Relaxed structures: Cs2Sn2Cl3Br3

In Cs2Sn2Cl3Br3, every Sn atom was replaced by Ge or Pb. Each began in the structure of Cs2Sn2Cl3Br3, and the atoms and the lattice relaxed within its symmetry.

Cs2Pb2Cl3Br3 (P4mm), unstable to distortion according to a learned potential, relaxed in PBEsol (VASP):
{"group": "P4mm", "cell": {"a": 5.744, "c": 11.618}, "sites": [["Br", "1b", 0.5, 0.5, 0.4956], ["Br", "2c", 0, 0.5, 0.7865], ["Cl", "1b", 0.5, 0.5, 0.0011], ["Cl", "2c", 0, 0.5, 0.2499], ["Cs", "1a", 0, 0, 0.4474], ["Cs", "1a", 0, 0, 0.9923], ["Pb", "1b", 0.5, 0.5, 0.2378], ["Pb", "1b", 0.5, 0.5, 0.753]]}

Cs2Ge2Cl3Br3 (P4mm), held on the lattice of Cs2Sn2Cl3Br3, relaxed in PBEsol (VASP):
{"group": "P4mm", "cell": {"a": 5.653, "c": 11.364}, "sites": [["Br", "1b", 0.5, 0.5, 0.4754], ["Br", "2c", 0, 0.5, 0.7572], ["Cl", "1b", 0.5, 0.5, 0.9783], ["Cl", "2c", 0, 0.5, 0.2487], ["Cs", "1a", 0, 0, 0.0119], ["Cs", "1a", 0, 0, 0.4911], ["Ge", "1b", 0.5, 0.5, 0.2581], ["Ge", "1b", 0.5, 0.5, 0.7735]]}
